Relaxed structures: MgSiO3

The amount of Se in MgSiO3 was varied, by putting it in place of one Mg atom in cells of 60, 30 and 20 atoms. In each cell the atoms and the lattice relaxed.

Se substituting for Mg in MgSiO3 (Cmcm), 8.33% Se, relaxed in HSE06:
{"group": "Imm2", "cell": {"a": 8.022, "b": 13.572, "c": 9.206}, "sites": [["Mg", "2a", 0, 0, 0.592], ["Mg", "4c", 0.166, 0.5, 0.0927], ["Mg", "4c", 0.1673, 0, 0.0844], ["Mg", "4d", 0, 0.2506, 0.0783], ["Mg", "8e", 0.1657, 0.2565, 0.5729], ["O", "2a", 0, 0, 0.2552], ["O", "2b", 0, 0.5, 0.2586], ["O", "4c", 0.1609, 0.5, 0.7593], ["O", "4c", 0.1664, 0, 0.754], ["O", "4d", 0, 0.0957, 0.9543], ["O", "4d", 0, 0.1512, 0.707], ["O", "4d", 0, 0.25, 0.4068], ["O", "4d", 0, 0.3314, 0.7261], ["O", "4d", 0, 0.4028, 0.9592], ["O", "8e", 0.1667, 0.3459, 0.2053], ["O", "8e", 0.1672, 0.2482, 0.9127], ["O", "8e", 0.1673, 0.0962, 0.4551], ["O", "8e", 0.1693, 0.1533, 0.2105], ["O", "8e", 0.1751, 0.4009, 0.4487], ["Se", "2b", 0, 0.5, 0.6212], ["Si", "4d", 0, 0.1244, 0.3326], ["Si", "4d", 0, 0.3764, 0.333], ["Si", "8e", 0.1655, 0.1238, 0.8285], ["Si", "8e", 0.1665, 0.3654, 0.8407]]}

Se substituting for Mg in MgSiO3 (Cmcm), 8.33% Se, relaxed in PBEsol:
{"group": "Imm2", "cell": {"a": 8.066, "b": 13.594, "c": 9.227}, "sites": [["Mg", "2a", 0, 0, 0.5918], ["Mg", "4c", 0.166, 0.5, 0.0926], ["Mg", "4c", 0.1676, 0, 0.0852], ["Mg", "4d", 0, 0.2499, 0.0779], ["Mg", "8e", 0.1657, 0.2554, 0.5732], ["O", "2a", 0, 0, 0.2557], ["O", "2b", 0, 0.5, 0.259], ["O", "4c", 0.1617, 0.5, 0.7597], ["O", "4c", 0.1664, 0, 0.7545], ["O", "4d", 0, 0.096, 0.9555], ["O", "4d", 0, 0.151, 0.7058], ["O", "4d", 0, 0.25, 0.4066], ["O", "4d", 0, 0.3313, 0.7251], ["O", "4d", 0, 0.4028, 0.96], ["O", "8e", 0.1668, 0.3461, 0.2045], ["O", "8e", 0.1672, 0.0964, 0.4562], ["O", "8e", 0.1673, 0.2482, 0.9123], ["O", "8e", 0.1691, 0.1531, 0.2094], ["O", "8e", 0.1748, 0.4008, 0.4501], ["Se", "2b", 0, 0.5, 0.618], ["Si", "4d", 0, 0.1244, 0.3326], ["Si", "4d", 0, 0.3763, 0.3332], ["Si", "8e", 0.1655, 0.1239, 0.8288], ["Si", "8e", 0.1663, 0.366, 0.8401]]}

Se substituting for Mg in MgSiO3 (Cmcm), 8.33% Se, relaxed in r2SCAN:
{"group": "Imm2", "cell": {"a": 8.039, "b": 13.596, "c": 9.215}, "sites": [["Mg", "2a", 0, 0, 0.5914], ["Mg", "4c", 0.166, 0.5, 0.092], ["Mg", "4c", 0.1678, 0, 0.0845], ["Mg", "4d", 0, 0.25, 0.0786], ["Mg", "8e", 0.1657, 0.2561, 0.5733], ["O", "2a", 0, 0, 0.2552], ["O", "2b", 0, 0.5, 0.2583], ["O", "4c", 0.1618, 0.5, 0.7599], ["O", "4c", 0.1664, 0, 0.7537], ["O", "4d", 0, 0.0957, 0.9546], ["O", "4d", 0, 0.1511, 0.7066], ["O", "4d", 0, 0.25, 0.4069], ["O", "4d", 0, 0.3311, 0.726], ["O", "4d", 0, 0.4028, 0.9596], ["O", "8e", 0.1669, 0.3458, 0.2048], ["O", "8e", 0.1672, 0.0962, 0.4555], ["O", "8e", 0.1672, 0.2482, 0.9129], ["O", "8e", 0.1693, 0.1533, 0.2102], ["O", "8e", 0.1751, 0.4008, 0.4488], ["Se", "2b", 0, 0.5, 0.6204], ["Si", "4d", 0, 0.1243, 0.3326], ["Si", "4d", 0, 0.3764, 0.3329], ["Si", "8e", 0.1655, 0.1237, 0.8284], ["Si", "8e", 0.1664, 0.3653, 0.8408]]}

Se substituting for Mg in MgSiO3 (Cmcm), 8.33% Se, relaxed in HISS:
{"group": "Imm2", "cell": {"a": 7.987, "b": 13.504, "c": 9.167}, "sites": [["Mg", "2a", 0, 0, 0.5917], ["Mg", "4c", 0.166, 0.5, 0.0923], ["Mg", "4c", 0.167, 0, 0.0839], ["Mg", "4d", 0, 0.2503, 0.0787], ["Mg", "8e", 0.1657, 0.2561, 0.5733], ["O", "2a", 0, 0, 0.2558], ["O", "2b", 0, 0.5, 0.2588], ["O", "4c", 0.1601, 0.5, 0.7592], ["O", "4c", 0.1664, 0, 0.7544], ["O", "4d", 0, 0.0957, 0.9541], ["O", "4d", 0, 0.1513, 0.7074], ["O", "4d", 0, 0.2498, 0.4063], ["O", "4d", 0, 0.3316, 0.7264], ["O", "4d", 0, 0.4028, 0.9589], ["O", "8e", 0.1668, 0.3458, 0.2055], ["O", "8e", 0.1672, 0.2482, 0.9123], ["O", "8e", 0.1674, 0.0961, 0.4548], ["O", "8e", 0.1693, 0.1532, 0.2109], ["O", "8e", 0.175, 0.4009, 0.4483], ["Se", "2b", 0, 0.5, 0.622], ["Si", "4d", 0, 0.1243, 0.3326], ["Si", "4d", 0, 0.3764, 0.333], ["Si", "8e", 0.1656, 0.1239, 0.8286], ["Si", "8e", 0.1665, 0.3655, 0.8407]]}

Se substituting for Mg in MgSiO3 (Cmcm), 16.7% Se, relaxed in HSE06:
30
Lattice="3.9319 4.8124 -0.0137 -3.9319 4.8124 0.0137 -0.0245 0 7.5006" pbc="T T T"
Si 1.337 4.734 0.099
O -2.713 5.93 0.331
O -0.045 5.736 0.435
O 2.668 5.834 0.388
Mg 0.006 2.468 1.206
O -1.374 3.965 1.443
O 1.29 3.92 1.883
Se 1.29 7.651 1.883
O 0.021 8.777 2.336
Mg -1.358 7.281 2.573
O 2.624 5.736 3.33
O -0.089 5.834 3.378
O -2.571 5.93 3.462
Si 1.242 4.734 3.667
Si -3.91 4.799 3.905
O 2.477 3.616 4.27
O -0.099 3.713 4.272
Si -1.308 5 4.258
O -2.569 3.848 4.442
Mg -1.511 2.207 4.809
O -0.054 0.906 5.499
Mg 1.277 2.598 5.633
O 1.277 5.643 5.633
O -1.323 5.718 5.781
Mg 0.134 7.02 6.47
O -2.74 3.848 6.852
Si -0.069 0.187 7.022
O 0.078 3.616 6.997
O 2.654 3.712 6.994
Si -1.399 4.799 7.389

Se substituting for Mg in MgSiO3 (Cmcm), 16.7% Se, relaxed in PBEsol:
30
Lattice="3.9627 4.8117 -0.0064 -3.9627 4.8117 0.0064 -0.011 0 7.4089" pbc="T T T"
Si 1.34 4.742 0.092
O -0.059 5.757 0.449
O -2.73 5.942 0.351
O 2.681 5.854 0.399
Mg -0.003 2.461 1.271
O -1.373 3.972 1.478
O 1.303 3.94 1.862
Se 1.303 7.613 1.862
O 0.017 8.784 2.252
Mg -1.354 7.273 2.46
O 2.666 5.757 3.275
O -0.075 5.854 3.325
O -2.589 5.942 3.386
Si 1.266 4.742 3.632
Si -3.937 4.791 3.836
O 2.515 3.608 4.216
O -0.095 3.701 4.203
Si -1.315 4.995 4.165
O -2.583 3.839 4.372
Mg -1.493 2.215 4.776
O -0.042 0.903 5.438
Mg 1.298 2.569 5.567
O 1.298 5.617 5.567
O -1.325 5.715 5.702
Mg 0.126 7.027 6.363
O -2.747 3.839 6.774
O 0.08 3.608 6.917
O 2.69 3.701 6.93
Si -0.052 0.183 6.975
Si -1.393 4.791 7.31

Se substituting for Mg in MgSiO3 (Cmcm), 16.7% Se, relaxed in r2SCAN:
30
Lattice="3.9434 4.8106 -0.0132 -3.9434 4.8106 0.0132 -0.0236 0 7.478" pbc="T T T"
Si 1.34 4.731 0.101
O -2.717 5.934 0.34
O -0.048 5.742 0.438
O 2.676 5.833 0.393
Mg -0.002 2.457 1.234
O -1.37 3.973 1.46
O 1.294 3.923 1.877
Se 1.294 7.641 1.877
O 0.014 8.784 2.308
Mg -1.354 7.268 2.534
O 2.636 5.742 3.317
O -0.089 5.833 3.362
O -2.583 5.934 3.441
Si 1.247 4.731 3.653
Si -3.923 4.797 3.887
Si -1.314 4.996 4.233
O 2.488 3.609 4.252
O -0.101 3.704 4.256
O -2.58 3.846 4.425
Mg -1.507 2.211 4.806
O -0.053 0.905 5.488
Mg 1.282 2.59 5.616
O 1.282 5.639 5.616
O -1.326 5.716 5.758
Mg 0.128 7.022 6.44
O -2.743 3.846 6.833
Si -0.065 0.186 7.012
O 0.076 3.609 6.981
O 2.665 3.704 6.977
Si -1.4 4.797 7.371

Se substituting for Mg in MgSiO3 (Cmcm), 16.7% Se, relaxed in HISS:
30
Lattice="3.9199 4.7887 -0.0124 -3.9199 4.7887 0.0124 -0.0221 0 7.4335" pbc="T T T"
Si 1.332 4.714 0.097
O -2.702 5.901 0.333
O -0.047 5.711 0.429
O 2.66 5.805 0.386
Mg 0.005 2.452 1.217
O -1.376 3.944 1.439
O 1.286 3.913 1.866
Se 1.286 7.611 1.866
O 0.029 8.733 2.306
Mg -1.352 7.24 2.528
O 2.619 5.711 3.304
O -0.088 5.805 3.347
O -2.565 5.901 3.424
Si 1.241 4.714 3.636
Si -3.9 4.774 3.865
O 2.475 3.602 4.227
O -0.096 3.695 4.23
Si -1.305 4.973 4.208
O -2.562 3.831 4.397
Mg -1.496 2.2 4.779
O -0.052 0.893 5.453
Mg 1.275 2.581 5.583
O 1.275 5.604 5.583
O -1.318 5.682 5.725
Mg 0.127 6.988 6.4
O -2.728 3.831 6.794
O 0.075 3.602 6.939
O 2.647 3.695 6.936
Si -0.064 0.184 6.97
Si -1.389 4.774 7.326

Se substituting for Mg in MgSiO3 (Cmcm), 25% Se, relaxed in HSE06:
{"group": "Fmm2", "cell": {"a": 5.521, "b": 13.343, "c": 9.828}, "sites": [["Mg", "4a", 0, 0, 0.4111], ["Mg", "8c", 0, 0.2403, 0.3444], ["O", "8b", 0.25, 0.25, 0.1939], ["O", "8c", 0, 0.1032, 0.2427], ["O", "8c", 0, 0.1051, 0.7413], ["O", "8c", 0, 0.1484, 0.5111], ["O", "8c", 0, 0.1516, 0.0069], ["O", "8d", 0.2413, 0, 0.5801], ["Se", "4a", 0, 0, 0.8576], ["Si", "16e", 0.2406, 0.1241, 0.1226]]}

Se substituting for Mg in MgSiO3 (Cmcm), 25% Se, relaxed in PBEsol:
{"group": "Fmm2", "cell": {"a": 5.541, "b": 13.393, "c": 9.847}, "sites": [["Mg", "4a", 0, 0, 0.4096], ["Mg", "8c", 0, 0.2414, 0.3443], ["O", "8b", 0.25, 0.25, 0.1929], ["O", "8c", 0, 0.1033, 0.2431], ["O", "8c", 0, 0.1063, 0.7419], ["O", "8c", 0, 0.1486, 0.5102], ["O", "8c", 0, 0.1505, 0.0055], ["O", "8d", 0.2408, 0, 0.5799], ["Se", "4a", 0, 0, 0.8626], ["Si", "16e", 0.2418, 0.124, 0.1231]]}

Se substituting for Mg in MgSiO3 (Cmcm), 25% Se, relaxed in r2SCAN:
{"group": "Fmm2", "cell": {"a": 5.532, "b": 13.367, "c": 9.849}, "sites": [["Mg", "4a", 0, 0, 0.1604], ["Mg", "8c", 0, 0.2407, 0.0944], ["O", "8b", 0.25, 0.25, 0.4434], ["O", "8c", 0, 0.1033, 0.9928], ["O", "8c", 0, 0.106, 0.4914], ["O", "8c", 0, 0.1483, 0.2607], ["O", "8c", 0, 0.1515, 0.7568], ["O", "8d", 0.2409, 0, 0.3306], ["Se", "4a", 0, 0, 0.6087], ["Si", "16e", 0.2408, 0.1241, 0.8727]]}

Se substituting for Mg in MgSiO3 (Cmcm), 25% Se, relaxed in HISS:
{"group": "Fmm2", "cell": {"a": 5.496, "b": 13.275, "c": 9.798}, "sites": [["Mg", "4a", 0, 0, 0.1611], ["Mg", "8c", 0, 0.2404, 0.0948], ["O", "8b", 0.25, 0.25, 0.4436], ["O", "8c", 0, 0.1033, 0.9924], ["O", "8c", 0, 0.1046, 0.4912], ["O", "8c", 0, 0.1484, 0.2615], ["O", "8c", 0, 0.1519, 0.7574], ["O", "8d", 0.2415, 0, 0.3306], ["Se", "4a", 0, 0, 0.6059], ["Si", "16e", 0.2404, 0.1243, 0.8724]]}
